Relaxed structures: Ti5Si3

In Ti5Si3, one Ti atom in 30 (8-fold site) was replaced by V, Nb or Hf. All runs used one cell of 48 atoms, in which the atoms and the lattice relaxed.

Ti5Si3 (P63/mcm), relaxed in r2SCAN+SOC:
{"group": "P6_3/mcm", "cell": {"a": 7.446, "c": 5.11}, "sites": [["Si", "6g", 0, 0.3919, 0.25], ["Ti", "4d", "1/3", "2/3", 0], ["Ti", "6g", 0, 0.2507, 0.75]]}

V substituting for Ti (8-fold site) in Ti5Si3 (P63/mcm), 1 in 30, relaxed in r2SCAN:
{"group": "R32", "cell": {"a": 12.877, "c": 15.28}, "sites": [["Si", "18f", 0.0701, 0.2007, 0.5801], ["Si", "18f", 0.0721, 0.2026, 0.9174], ["Si", "18f", 0.0724, 0.2024, 0.2504], ["Ti", "3a", 0, 0, 0], ["Ti", "6c", 0, 0, 0.1665], ["Ti", "6c", 0, 0, 0.3358], ["Ti", "9d", 0, 0.3344, 0], ["Ti", "9e", 0, 0.3347, 0.5], ["Ti", "18f", 0.0824, 0.5827, 0.7506], ["Ti", "18f", 0.0827, 0.8329, 0.4166], ["Ti", "18f", 0.084, 0.5826, 0.416], ["V", "3b", 0, 0, 0.5]]}

V substituting for Ti (8-fold site) in Ti5Si3 (P63/mcm), 1 in 30, relaxed in PBEsol:
{"group": "R32", "cell": {"a": 12.804, "c": 15.159}, "sites": [["Si", "18f", 0.0699, 0.2005, 0.0803], ["Si", "18f", 0.0717, 0.2025, 0.4173], ["Si", "18f", 0.0721, 0.2022, 0.7503], ["Ti", "3b", 0, 0, 0.5], ["Ti", "6c", 0, 0, 0.1645], ["Ti", "6c", 0, 0, 0.3335], ["Ti", "9d", 0, 0.3346, 0], ["Ti", "9e", 0, 0.3344, 0.5], ["Ti", "18f", 0.0822, 0.5831, 0.2505], ["Ti", "18f", 0.0825, 0.8324, 0.9165], ["Ti", "18f", 0.0837, 0.5829, 0.916], ["V", "3a", 0, 0, 0]]}

V substituting for Ti (8-fold site) in Ti5Si3 (P63/mcm), 1 in 30, relaxed in HSE06:
{"group": "R32", "cell": {"a": 12.822, "c": 15.231}, "sites": [["Si", "18f", 0.0702, 0.2007, 0.0803], ["Si", "18f", 0.0721, 0.2026, 0.4174], ["Si", "18f", 0.0724, 0.2023, 0.7505], ["Ti", "3b", 0, 0, 0.5], ["Ti", "6c", 0, 0, 0.1637], ["Ti", "6c", 0, 0, 0.3338], ["Ti", "9d", 0, 0.3346, 0], ["Ti", "9e", 0, 0.3344, 0.5], ["Ti", "18f", 0.0822, 0.5827, 0.2506], ["Ti", "18f", 0.0828, 0.8328, 0.9165], ["Ti", "18f", 0.0839, 0.5827, 0.9161], ["V", "3a", 0, 0, 0]]}

V substituting for Ti (8-fold site) in Ti5Si3 (P63/mcm), 1 in 30, relaxed in HISS:
{"group": "R32", "cell": {"a": 12.768, "c": 15.172}, "sites": [["Si", "18f", 0.07, 0.2007, 0.5803], ["Si", "18f", 0.0719, 0.2024, 0.9174], ["Si", "18f", 0.0722, 0.2022, 0.2506], ["Ti", "3a", 0, 0, 0], ["Ti", "6c", 0, 0, 0.1662], ["Ti", "6c", 0, 0, 0.3366], ["Ti", "9d", 0, 0.3342, 0], ["Ti", "9e", 0, 0.3347, 0.5], ["Ti", "18f", 0.082, 0.5829, 0.7506], ["Ti", "18f", 0.0825, 0.8323, 0.4165], ["Ti", "18f", 0.0836, 0.5829, 0.4161], ["V", "3b", 0, 0, 0.5]]}

Nb substituting for Ti (8-fold site) in Ti5Si3 (P63/mcm), 1 in 30, relaxed in r2SCAN:
{"group": "R32", "cell": {"a": 12.911, "c": 15.349}, "sites": [["Nb", "3b", 0, 0, 0.5], ["Si", "18f", 0.0721, 0.2028, 0.917], ["Si", "18f", 0.0721, 0.2027, 0.25], ["Si", "18f", 0.0727, 0.2042, 0.5843], ["Ti", "3a", 0, 0, 0], ["Ti", "6c", 0, 0, 0.1657], ["Ti", "6c", 0, 0, 0.3329], ["Ti", "9d", 0, 0.3337, 0], ["Ti", "9e", 0, 0.3339, 0.5], ["Ti", "18f", 0.0834, 0.8339, 0.0834], ["Ti", "18f", 0.0835, 0.5829, 0.0837], ["Ti", "18f", 0.0837, 0.8343, 0.7505]]}

Nb substituting for Ti (8-fold site) in Ti5Si3 (P63/mcm), 1 in 30, relaxed in PBEsol:
{"group": "R32", "cell": {"a": 12.837, "c": 15.228}, "sites": [["Nb", "3b", 0, 0, 0.5], ["Si", "18f", 0.0716, 0.2026, 0.917], ["Si", "18f", 0.0718, 0.2025, 0.25], ["Si", "18f", 0.0724, 0.2041, 0.5845], ["Ti", "3a", 0, 0, 0], ["Ti", "6c", 0, 0, 0.1658], ["Ti", "6c", 0, 0, 0.3328], ["Ti", "9d", 0, 0.3337, 0], ["Ti", "9e", 0, 0.3338, 0.5], ["Ti", "18f", 0.083, 0.8333, 0.0833], ["Ti", "18f", 0.0833, 0.5832, 0.0837], ["Ti", "18f", 0.0834, 0.8336, 0.7505]]}

Nb substituting for Ti (8-fold site) in Ti5Si3 (P63/mcm), 1 in 30, relaxed in HSE06:
{"group": "R32", "cell": {"a": 12.856, "c": 15.298}, "sites": [["Nb", "3b", 0, 0, 0.5], ["Si", "18f", 0.072, 0.2028, 0.9172], ["Si", "18f", 0.0721, 0.2026, 0.25], ["Si", "18f", 0.0725, 0.2041, 0.5842], ["Ti", "3a", 0, 0, 0], ["Ti", "6c", 0, 0, 0.1655], ["Ti", "6c", 0, 0, 0.333], ["Ti", "9d", 0, 0.3339, 0], ["Ti", "9e", 0, 0.3341, 0.5], ["Ti", "18f", 0.0832, 0.583, 0.0835], ["Ti", "18f", 0.0834, 0.8336, 0.0834], ["Ti", "18f", 0.0837, 0.8342, 0.7506]]}

Nb substituting for Ti (8-fold site) in Ti5Si3 (P63/mcm), 1 in 30, relaxed in HISS:
{"group": "R32", "cell": {"a": 12.803, "c": 15.239}, "sites": [["Nb", "3a", 0, 0, 0], ["Si", "18f", 0.0718, 0.2026, 0.4172], ["Si", "18f", 0.0719, 0.2025, 0.7501], ["Si", "18f", 0.0722, 0.204, 0.0843], ["Ti", "3b", 0, 0, 0.5], ["Ti", "6c", 0, 0, 0.1673], ["Ti", "6c", 0, 0, 0.3343], ["Ti", "9d", 0, 0.3342, 0], ["Ti", "9e", 0, 0.3338, 0.5], ["Ti", "18f", 0.083, 0.5834, 0.5834], ["Ti", "18f", 0.0831, 0.8331, 0.5834], ["Ti", "18f", 0.0834, 0.8335, 0.2506]]}

Hf substituting for Ti (8-fold site) in Ti5Si3 (P63/mcm), 1 in 30, relaxed in r2SCAN:
{"group": "R32", "cell": {"a": 12.924, "c": 15.404}, "sites": [["Hf", "3a", 0, 0, 0], ["Si", "18f", 0.0717, 0.203, 0.7493], ["Si", "18f", 0.072, 0.2029, 0.4163], ["Si", "18f", 0.0741, 0.2053, 0.0871], ["Ti", "3b", 0, 0, 0.5], ["Ti", "6c", 0, 0, 0.1699], ["Ti", "6c", 0, 0, 0.3342], ["Ti", "9d", 0, 0.332, 0], ["Ti", "9e", 0, 0.3328, 0.5], ["Ti", "18f", 0.0831, 0.8345, 0.5827], ["Ti", "18f", 0.0833, 0.5823, 0.5833], ["Ti", "18f", 0.0833, 0.8334, 0.2511]]}

Hf substituting for Ti (8-fold site) in Ti5Si3 (P63/mcm), 1 in 30, relaxed in PBEsol:
{"group": "R32", "cell": {"a": 12.85, "c": 15.28}, "sites": [["Hf", "3a", 0, 0, 0], ["Si", "18f", 0.0714, 0.2028, 0.7493], ["Si", "18f", 0.0716, 0.2028, 0.4163], ["Si", "18f", 0.0738, 0.2052, 0.0871], ["Ti", "3b", 0, 0, 0.5], ["Ti", "6c", 0, 0, 0.1698], ["Ti", "6c", 0, 0, 0.3342], ["Ti", "9d", 0, 0.332, 0], ["Ti", "9e", 0, 0.3328, 0.5], ["Ti", "18f", 0.0827, 0.8338, 0.5827], ["Ti", "18f", 0.083, 0.8328, 0.2511], ["Ti", "18f", 0.083, 0.5826, 0.5834]]}

Hf substituting for Ti (8-fold site) in Ti5Si3 (P63/mcm), 1 in 30, relaxed in r2SCAN+SOC:
{"group": "R32", "cell": {"a": 12.923, "c": 15.405}, "sites": [["Hf", "3a", 0, 0, 0], ["Si", "18f", 0.0718, 0.203, 0.7493], ["Si", "18f", 0.072, 0.2029, 0.4163], ["Si", "18f", 0.0741, 0.2052, 0.087], ["Ti", "3b", 0, 0, 0.5], ["Ti", "6c", 0, 0, 0.1699], ["Ti", "6c", 0, 0, 0.3342], ["Ti", "9d", 0, 0.332, 0], ["Ti", "9e", 0, 0.3328, 0.5], ["Ti", "18f", 0.083, 0.8344, 0.5827], ["Ti", "18f", 0.0832, 0.5823, 0.5833], ["Ti", "18f", 0.0833, 0.8334, 0.2511]]}

Hf substituting for Ti (8-fold site) in Ti5Si3 (P63/mcm), 1 in 30, relaxed in HSE06:
{"group": "R32", "cell": {"a": 12.871, "c": 15.356}, "sites": [["Hf", "3a", 0, 0, 0], ["Si", "18f", 0.0717, 0.203, 0.7492], ["Si", "18f", 0.0719, 0.2029, 0.4163], ["Si", "18f", 0.0741, 0.2054, 0.0873], ["Ti", "3b", 0, 0, 0.5], ["Ti", "6c", 0, 0, 0.1704], ["Ti", "6c", 0, 0, 0.334], ["Ti", "9d", 0, 0.332, 0], ["Ti", "9e", 0, 0.3327, 0.5], ["Ti", "18f", 0.0829, 0.8342, 0.5827], ["Ti", "18f", 0.0831, 0.5825, 0.5831], ["Ti", "18f", 0.0832, 0.8331, 0.2511]]}

Hf substituting for Ti (8-fold site) in Ti5Si3 (P63/mcm), 1 in 30, relaxed in HISS:
{"group": "R32", "cell": {"a": 12.819, "c": 15.298}, "sites": [["Hf", "3a", 0, 0, 0], ["Si", "18f", 0.0716, 0.2029, 0.7491], ["Si", "18f", 0.0716, 0.2028, 0.4163], ["Si", "18f", 0.0739, 0.2054, 0.0873], ["Ti", "3b", 0, 0, 0.5], ["Ti", "6c", 0, 0, 0.1709], ["Ti", "6c", 0, 0, 0.3338], ["Ti", "9d", 0, 0.3319, 0], ["Ti", "9e", 0, 0.3328, 0.5], ["Ti", "18f", 0.0824, 0.8335, 0.5828], ["Ti", "18f", 0.0828, 0.5828, 0.583], ["Ti", "18f", 0.0828, 0.5838, 0.9178]]}
